Relaxed structures: HfO2

One point defect at a time was put into HfO2: O vacancy; Hf vacancy. The perfect cell has 24 atoms. Its lattice was held, and the atoms relaxed.

A neutral O vacancy in HfO2 (P42/nmc), 24-atom cell, relaxed in r2SCAN (VASP):
23
Lattice="0 7.1222 0 -7.1222 0 0 3.5611 3.5611 5.1741" pbc="T T T"
Hf -3.561 0.019 0.012
Hf -3.561 3.542 0.012
O -5.363 3.489 1.023
O -1.76 3.489 1.023
O -5.363 7.194 1.023
O -1.76 7.194 1.023
O -3.561 1.781 1.569
O -3.561 5.342 1.574
O 0 5.342 1.565
Hf -1.722 1.781 2.551
Hf 1.722 1.781 2.551
Hf -1.766 5.342 2.612
Hf 1.766 5.342 2.612
O -1.766 3.565 3.603
O 1.766 3.565 3.603
O -1.766 7.118 3.603
O 1.766 7.118 3.603
O 0 5.342 4.146
O 0 8.903 4.145
O -3.561 5.342 4.207
O -3.561 8.903 4.164
Hf -3.561 7.142 5.161
Hf -3.561 10.664 5.161

A neutral O vacancy in HfO2 (P42/nmc), 24-atom cell, relaxed in PBEsol (Quantum ESPRESSO):
23
Lattice="0 7.1298 0 -7.1298 0 0 3.5649 3.5649 5.1446" pbc="T T T"
Hf -3.565 0.019 0.009
Hf -3.565 3.546 0.009
O -5.368 3.498 1.047
O -1.762 3.498 1.047
O -5.368 7.197 1.047
O -1.762 7.197 1.047
O -3.565 1.782 1.526
O -3.565 5.347 1.534
O 0 5.347 1.523
Hf -1.726 1.782 2.539
Hf 1.726 1.782 2.539
Hf -1.767 5.347 2.595
Hf 1.767 5.347 2.595
O -1.768 3.57 3.614
O 1.768 3.57 3.614
O -1.768 7.125 3.614
O 1.768 7.125 3.614
O 0 5.347 4.088
O -3.565 8.912 4.102
O 0 8.912 4.084
O -3.565 5.347 4.156
Hf -3.565 7.15 5.132
Hf -3.565 10.674 5.132

A neutral Hf vacancy in HfO2 (P42/nmc), 24-atom cell, spin-polarized, relaxed in r2SCAN (VASP):
{"group": "I-4m2", "cell": {"a": 7.122, "c": 10.348}, "sites": [["Hf", "2a", 0, 0, 0], ["Hf", "4f", 0, 0.5, 0.5114], ["Hf", "8h", 0.2473, 0.2527, 0.75], ["O", "8i", 0, 0.2255, 0.8868], ["O", "8i", 0, 0.2358, 0.3798], ["O", "8i", 0, 0.2862, 0.6462], ["O", "8i", 0, 0.2863, 0.1386]]}

A neutral Hf vacancy in HfO2 (P42/nmc), 24-atom cell, spin-polarized, relaxed in PBEsol (Quantum ESPRESSO):
{"group": "I-4m2", "cell": {"a": 7.13, "c": 10.289}, "sites": [["Hf", "2b", 0, 0, 0.5], ["Hf", "4f", 0, 0.5, 0.008], ["Hf", "8h", 0.2481, 0.2519, 0.25], ["O", "8i", 0, 0.226, 0.3833], ["O", "8i", 0, 0.2411, 0.8753], ["O", "8i", 0, 0.2796, 0.6337], ["O", "8i", 0, 0.2834, 0.1422]]}
